Relaxed structures: Ta3Nb2Fe

One point defect at a time was put into Ta3Nb2Fe: Ta-on-Nb antisite; Ta vacancy (next to 4 Fe, 4 Nb and 6 Ta); Ta vacancy (next to 2 Fe, 6 Nb and 6 Ta). The perfect cell has 24 atoms. Its lattice was held, and the atoms relaxed.

Ta3Nb2Fe (Cmmm), spin-polarized, relaxed in r2SCAN:
{"group": "Cmmm", "cell": {"a": 4.548, "b": 13.681, "c": 3.256}, "sites": [["Fe", "2c", 0, 0.5, 0.5], ["Nb", "4i", 0, 0.3419, 0], ["Ta", "2a", 0, 0, 0], ["Ta", "4j", 0, 0.1678, 0.5]]}

Ta3Nb2Fe (Cmmm), spin-polarized, relaxed in PBEsol:
{"group": "Cmmm", "cell": {"a": 4.511, "b": 13.549, "c": 3.202}, "sites": [["Fe", "2c", 0, 0.5, 0.5], ["Nb", "4i", 0, 0.3421, 0], ["Ta", "2a", 0, 0, 0], ["Ta", "4j", 0, 0.1671, 0.5]]}

A neutral Ta-on-Nb antisite in Ta3Nb2Fe (Cmmm), 24-atom cell, spin-polarized, relaxed in r2SCAN:
24
Lattice="2.274 -6.8407 3.2557 2.274 6.8407 3.2557 -4.548 0 6.5115" pbc="T T T"
Ta 0 0 3.256
Ta 2.274 -4.548 4.884
Ta 0.01 -2.296 4.878
Fe -2.274 -0.003 4.889
Fe 2.274 0 4.878
Ta 0 2.293 4.883
Ta 2.264 4.544 4.889
Nb -0.005 -4.669 6.512
Nb 2.274 -2.165 6.511
Ta -2.274 -2.145 6.511
Ta -4.54 -0.01 6.514
Ta -0.008 -0.01 6.509
Nb -2.274 2.165 6.511
Nb 2.274 2.157 6.511
Nb -0.001 4.675 6.527
Ta -2.274 -4.545 8.141
Ta 0.01 -2.294 8.143
Fe -2.274 -0.003 8.134
Fe 2.274 0 8.145
Ta 0 2.296 8.138
Ta -2.284 4.546 8.136
Nb -2.273 -2.165 9.752
Ta 0 0.002 9.767
Nb -2.269 2.172 9.767

A neutral Ta-on-Nb antisite in Ta3Nb2Fe (Cmmm), 24-atom cell, spin-polarized, relaxed in PBEsol:
24
Lattice="2.2556 -6.7743 3.2023 2.2556 6.7743 3.2023 -4.5111 0 6.4045" pbc="T T T"
Ta 0 -0.001 3.202
Ta 2.256 -4.512 4.804
Ta 0.009 -2.265 4.799
Fe -2.256 -0.003 4.813
Fe 2.256 0.001 4.799
Ta -0.001 2.263 4.803
Ta 2.246 4.509 4.808
Nb -0.004 -4.629 6.403
Ta -2.256 -2.122 6.405
Nb 2.256 -2.141 6.405
Ta -4.509 -0.007 6.407
Ta -0.003 -0.007 6.402
Nb -2.256 2.141 6.405
Nb 2.256 2.134 6.405
Nb -0.001 4.634 6.417
Ta -2.255 -4.51 8.007
Ta 0.009 -2.264 8.009
Fe -2.256 -0.003 7.996
Fe 2.255 0.001 8.01
Ta -0.001 2.264 8.004
Ta -2.265 4.51 8.003
Nb -2.255 -2.141 9.594
Ta 0 0.001 9.607
Nb -2.252 2.145 9.608

A neutral Ta vacancy (next to 4 Fe, 4 Nb and 6 Ta) in Ta3Nb2Fe (Cmmm), 24-atom cell, spin-polarized, relaxed in r2SCAN:
{"group": "C2/m", "cell": {"a": 7.943, "b": 13.681, "c": 7.943, "beta": 110.13}, "sites": [["Fe", "4i", 0.1217, 0, 0.3785], ["Fe", "4i", 0.1233, 0.5, 0.8793], ["Nb", "4g", 0, 0.3383, 0], ["Nb", "4h", 0, 0.1582, 0.5], ["Nb", "8j", 0.2494, 0.156, 0.2504], ["Ta", "2d", 0, 0.5, 0.5], ["Ta", "4i", 0.2445, 0.5, 0.2531], ["Ta", "8j", 0.1233, 0.3309, 0.3725], ["Ta", "8j", 0.1234, 0.1616, 0.8796]]}

A neutral Ta vacancy (next to 4 Fe, 4 Nb and 6 Ta) in Ta3Nb2Fe (Cmmm), 24-atom cell, spin-polarized, relaxed in PBEsol:
{"group": "C2/m", "cell": {"a": 7.834, "b": 13.549, "c": 7.834, "beta": 109.68}, "sites": [["Fe", "4i", 0.1055, 0.5, 0.873], ["Fe", "4i", 0.1286, 0, 0.3957], ["Nb", "4g", 0, 0.3385, 0], ["Nb", "4h", 0, 0.1569, 0.5], ["Nb", "8j", 0.2492, 0.1509, 0.2496], ["Ta", "2d", 0, 0.5, 0.5], ["Ta", "4i", 0.2438, 0.5, 0.2515], ["Ta", "8j", 0.1231, 0.1621, 0.8793], ["Ta", "8j", 0.1241, 0.3296, 0.3721]]}

A neutral Ta vacancy (next to 2 Fe, 6 Nb and 6 Ta) in Ta3Nb2Fe (Cmmm), 24-atom cell, spin-polarized, relaxed in r2SCAN:
23
Lattice="2.274 -6.8407 3.2557 2.274 6.8407 3.2557 -4.548 0 6.5115" pbc="T T T"
Ta 0.013 -0.002 3.24
Ta 2.269 -4.543 4.929
Ta 0 -2.324 4.884
Fe -2.256 -0.031 4.884
Fe 2.256 -0.031 4.883
Ta 0 2.258 4.884
Ta 2.256 4.601 4.87
Nb 2.364 2.154 6.449
Nb -2.283 -2.206 6.549
Nb 2.28 -2.189 6.507
Ta -0.013 -0.002 6.527
Nb -2.366 2.167 6.457
Nb -0.006 4.651 6.516
Nb -0.09 -4.687 6.574
Fe -2.274 0.025 8.139
Fe 2.274 0.022 8.139
Ta 0.005 2.297 8.094
Ta -2.274 4.54 8.139
Ta 0.018 -2.24 8.153
Nb -2.265 -2.206 9.729
Nb -2.182 2.167 9.821
Ta -0.013 0.069 9.876
Ta 0.013 0.069 12.914

A neutral Ta vacancy (next to 2 Fe, 6 Nb and 6 Ta) in Ta3Nb2Fe (Cmmm), 24-atom cell, spin-polarized, relaxed in PBEsol:
23
Lattice="2.2556 -6.7743 3.2023 2.2556 6.7743 3.2023 -4.5111 0 6.4045" pbc="T T T"
Ta 0.013 0 3.172
Ta 2.254 -4.506 4.83
Ta 0 -2.275 4.803
Fe -2.255 -0.014 4.804
Fe 2.255 -0.014 4.802
Ta 0 2.233 4.803
Ta 2.242 4.54 4.795
Nb -0.076 -4.649 6.449
Nb -2.263 -2.176 6.445
Nb 2.262 -2.152 6.402
Ta -0.013 0 6.434
Nb -2.333 2.134 6.358
Nb 2.332 2.125 6.36
Nb -0.006 4.622 6.407
Ta 0.014 -2.235 8.014
Fe -2.256 0.005 8.006
Fe 2.256 0.018 8.006
Ta 0.002 2.268 7.979
Ta -2.256 4.504 8.006
Nb -2.248 -2.176 9.566
Ta -0.014 0.063 9.709
Nb -2.178 2.134 9.653
Ta 0.014 0.063 12.706
